Relaxed structures: Fe2Ni

One point defect at a time was put into Fe2Ni: Fe vacancy; Fe-on-Ni antisite; N interstitial. The perfect cell has 27 atoms. Its lattice was held, and the atoms relaxed.

A neutral Fe vacancy in Fe2Ni (Immm), 27-atom cell, spin-polarized, relaxed in PBEsol:
{"group": "Imm2", "cell": {"a": 7.479, "b": 10.207, "c": 7.788}, "sites": [["Fe", "2a", 0, 0, 0.8161], ["Fe", "4c", 0.1673, 0.5, 0.3314], ["Fe", "4c", 0.1763, 0.5, 0.0054], ["Fe", "4d", 0, 0.3349, 0.5024], ["Fe", "4d", 0, 0.337, 0.8353], ["Fe", "8e", 0.1639, 0.1657, 0.3343], ["Fe", "8e", 0.1654, 0.1648, 0.9997], ["Ni", "2a", 0, 0, 0.1665], ["Ni", "4c", 0.1686, 0.5, 0.6685], ["Ni", "4d", 0, 0.3344, 0.1668], ["Ni", "8e", 0.1667, 0.1695, 0.665]]}

A neutral Fe-on-Ni antisite in Fe2Ni (Immm), 27-atom cell, spin-polarized, relaxed in PBEsol:
{"group": "Immm", "cell": {"a": 7.479, "b": 7.788, "c": 10.207}, "sites": [["Fe", "2a", 0, 0, 0], ["Fe", "4g", 0, 0.3364, 0], ["Fe", "8l", 0, 0.3356, 0.3338], ["Fe", "8n", 0.1672, 0.1655, 0.5], ["Fe", "16o", 0.1672, 0.1656, 0.1679], ["Ni", "4e", 0.1638, 0.5, 0.5], ["Ni", "4i", 0, 0, 0.3334], ["Ni", "8m", 0.1665, 0.5, 0.167]]}

A neutral N interstitial in Fe2Ni (Immm), 27-atom cell, spin-polarized, relaxed in PBEsol:
{"group": "Immm", "cell": {"a": 7.479, "b": 7.788, "c": 10.207}, "sites": [["Fe", "4g", 0, 0.3348, 0], ["Fe", "8l", 0, 0.336, 0.3319], ["Fe", "8n", 0.17, 0.1694, 0.5], ["Fe", "16o", 0.1687, 0.1671, 0.1647], ["N", "2c", 0, 0, 0.5], ["Ni", "2a", 0, 0, 0], ["Ni", "4e", 0.1657, 0.5, 0.5], ["Ni", "4i", 0, 0, 0.3197], ["Ni", "8m", 0.1644, 0.5, 0.1676]]}
